Monoclinic RbKCo4Te4 from first principles

The starting structure is that of RbCo2S2 (I4/mmm), with S replaced by Te and half of the Rb replaced by K in one ordered arrangement.

Structure relaxed by PBEsol in the program VASP. Also run on that structure: r2SCAN (VASP) and LDA (GPAW).

Computing times, on virtual CPUs of a shared Intel Xeon server
Method | k-points | One run
PBEsol (VASP) | 8×4×8 | not given
LDA (GPAW) | 8×4×8 | 8.7 min on 8 CPUs
r2SCAN (VASP) | 8×4×8 | not given
One run is the wall time to compute the 10-atom cell from scratch, at fixed geometry with those k-points, plus any analysis of its bands, orbitals and charges, which differs between methods.

The density of states is a broadened average over interpolated bands, and can be 20% or more from the value at the Fermi level itself. The spins were started parallel.

The crystal is monoclinic (C2/m). Its primitive cell in fractional coordinates:
a, b, c = 3.997, 7.997, 7.763 Å; α, β, γ = 104.85°, 104.92°, 90°
K 0 0 0
Co 0.7488 0.6249 0.4976
Co 0.2488 0.8753 0.4976
Co 0.7512 0.1247 0.5024
Co 0.2512 0.3751 0.5024
Rb 0 0.5 0
Te 0.6492 0.8269 0.2984
Te 0.3492 0.6768 0.6984
Te 0.6508 0.3232 0.3016
Te 0.3508 0.1731 0.7016

Property | PBEsol | r2SCAN | LDA
Formation energy (eV/atom) | −0.286 | n/a | n/a
Spin moment per atom (μB) | 0.33 | 0.74 | 0.28
Volume per atom (Å³) | 23.12 | n/a | n/a
Density of states at E_F (states/eV per atom) | 0.86 | 0.59 | 0.93

It has no band gap in PBEsol, and the states at the Fermi level are mainly Co d. In Quantum ESPRESSO, PBEsol gives a formation energy of −0.203 eV/atom. Local-orbital LDA in the program CP2K has no result, as it didn't converge within the allowed steps.